Ag2CuSn (P4/mmm)

Ag2CuSn was derived from Pd2CuSn (P4/mmm) by replacing Pd by Ag.

How was it computed?
Our DFT code relaxed the cell in r2SCAN, with our DFT code's soft PAW datasets, plane waves to 500 eV, Gaussian smearing of 0.1 eV. That geometry also served for RPA@r2SCAN (VASP). A copy was also relaxed with the hybrid HSE06 (our DFT code) and PBEsol (our DFT code).

Computing times, on virtual CPUs of a shared AMD EPYC server
Method | k-points | One run
r2SCAN (our DFT code) | 9×9×9 | 28 s on 1 CPU
PBEsol (our DFT code) | 9×9×9 | 16 s on 1 CPU
OFR2 (VASP) | 9×9×9 | not given
r2SCAN+rVV10 (our DFT code) | 9×9×9 | 48 s on 1 CPU
HSE06 (our DFT code) | 7×7×7 | 47 s on 2 CPUs
RPA@r2SCAN (VASP) | n/a | not given
One run is the wall time to compute the 4-atom cell from scratch, at fixed geometry with those k-points, plus any analysis of its bands, orbitals and charges, which differs between methods. The RPA's time for a cell covers about twenty starts of its program, on the primitive cell and several k-meshes, which count as one run.

The RPA's numerical error is about 5 meV per atom in a crystal with a clear gap and 15 in one without, or at times three times that, so it doesn't resolve smaller differences. HSE06 tends to make a metal's bands too wide and its moments too large, so a GGA is often nearer to measurement. The density of states is a broadened average over interpolated bands, and can be 20% or more from the value at the Fermi level itself.

Where are the atoms?
The crystal is tetragonal (P4/mmm). Its primitive cell in extended XYZ format, in Å:
4
Lattice="4.0294 0 0 0 4.0294 0 0 0 4.263" pbc="T T T"
Cu 2.015 2.015 0
Ag 2.015 0 2.131
Ag 0 2.015 2.131
Sn 0 0 0

What does the calculation predict?
Property | r2SCAN | HSE06 | PBEsol | RPA@r2SCAN
Formation energy (eV/atom) | 0.108 | 0.050 | 0.035 | 0.047
Volume per atom (Å³) | 17.30 | 17.77 | 16.81 | n/a
Bulk modulus (GPa) | 98 | 84 | 109 | n/a
Density of states at E_F (states/eV per atom) | 0.29 | 0.27 | 0.29 | n/a
Shear modulus (GPa) | 26 | n/a | 29 | n/a
Debye temperature from elasticity (K) | 215 | n/a | 226 | n/a
Highest phonon at Γ (cm⁻¹) | n/a | 154 | 168 | n/a

It has no band gap in r2SCAN. It has none in HSE06 either.

What is known of its stability?
At 0 K, PBEsol finds no imaginary vibration at the zone centre, though the machine-learned potential PET-OMat-S finds a vibration that is very soft or unstable. In r2SCAN it is unstable against its elements.